Relaxed structures: FePt3

In FePt3, every Pt atom was replaced by Be, Ni or Pd. Each began in the structure of FePt3, and the atoms and the lattice relaxed within its symmetry.

FePt3 (P4/mmm), spin-polarized, relaxed in rVV10 (VASP):
{"group": "P4/mmm", "cell": {"a": 3.965, "c": 3.921}, "sites": [["Fe", "1a", 0, 0, 0], ["Pt", "1c", 0.5, 0.5, 0], ["Pt", "2e", 0, 0.5, 0.5]]}

FePt3 (P4/mmm), spin-polarized, relaxed in r2SCAN-L (VASP):
{"group": "P4/mmm", "cell": {"a": 3.924, "c": 3.878}, "sites": [["Fe", "1a", 0, 0, 0], ["Pt", "1c", 0.5, 0.5, 0], ["Pt", "2e", 0, 0.5, 0.5]]}

FeBe3 (P4/mmm), spin-polarized, not the ground state, relaxed in PBEsol (our DFT code):
{"group": "P4/mmm", "cell": {"a": 3.186, "c": 3.252}, "sites": [["Be", "1c", 0.5, 0.5, 0], ["Be", "2e", 0, 0.5, 0.5], ["Fe", "1a", 0, 0, 0]]}

FeBe3 (P4/mmm), spin-polarized, not the ground state, relaxed in rVV10 (VASP):
{"group": "P4/mmm", "cell": {"a": 3.225, "c": 3.258}, "sites": [["Be", "1c", 0.5, 0.5, 0], ["Be", "2e", 0, 0.5, 0.5], ["Fe", "1a", 0, 0, 0]]}

FeBe3 (P4/mmm), spin-polarized, not the ground state, relaxed in r2SCAN (our DFT code):
{"group": "P4/mmm", "cell": {"a": 3.303, "c": 3.124}, "sites": [["Be", "1c", 0.5, 0.5, 0], ["Be", "2e", 0, 0.5, 0.5], ["Fe", "1a", 0, 0, 0]]}

FeBe3 (P4/mmm), spin-polarized, not the ground state, relaxed in r2SCAN-L (VASP) (doubtful: it relaxed to a cell whose proportions differ from the given one's by over 8%):
{"group": "P4/mmm", "cell": {"a": 3.321, "c": 3.082}, "sites": [["Be", "1c", 0.5, 0.5, 0], ["Be", "2e", 0, 0.5, 0.5], ["Fe", "1a", 0, 0, 0]]}

FeBe3 (P4/mmm), spin-polarized, not the ground state, relaxed in HSE06 (our DFT code) (doubtful: it relaxed to a cell whose proportions differ from the given one's by over 8%):
{"group": "P4/mmm", "cell": {"a": 3.373, "c": 3.078}, "sites": [["Be", "1c", 0.5, 0.5, 0], ["Be", "2e", 0, 0.5, 0.5], ["Fe", "1a", 0, 0, 0]]}

FePd3 (P4/mmm), spin-polarized, relaxed in r2SCAN-L (VASP):
{"group": "P4/mmm", "cell": {"a": 3.906, "c": 3.839}, "sites": [["Fe", "1a", 0, 0, 0], ["Pd", "1c", 0.5, 0.5, 0], ["Pd", "2e", 0, 0.5, 0.5]]}

FePd3 (P4/mmm), spin-polarized, relaxed in LDA (SIESTA):
{"group": "P4/mmm", "cell": {"a": 3.795, "c": 3.776}, "sites": [["Fe", "1a", 0, 0, 0], ["Pd", "1c", 0.5, 0.5, 0], ["Pd", "2e", 0, 0.5, 0.5]]}

FeNi3 (P4/mmm), held on the lattice of FePt3, spin-polarized, relaxed in rVV10 (VASP):
{"group": "P4/mmm", "cell": {"a": 3.965, "c": 7.841}, "sites": [["Fe", "1a", 0, 0, 0], ["Fe", "1b", 0, 0, 0.5], ["Ni", "1c", 0.5, 0.5, 0], ["Ni", "1d", 0.5, 0.5, 0.5], ["Ni", "4i", 0, 0.5, 0.2417]]}
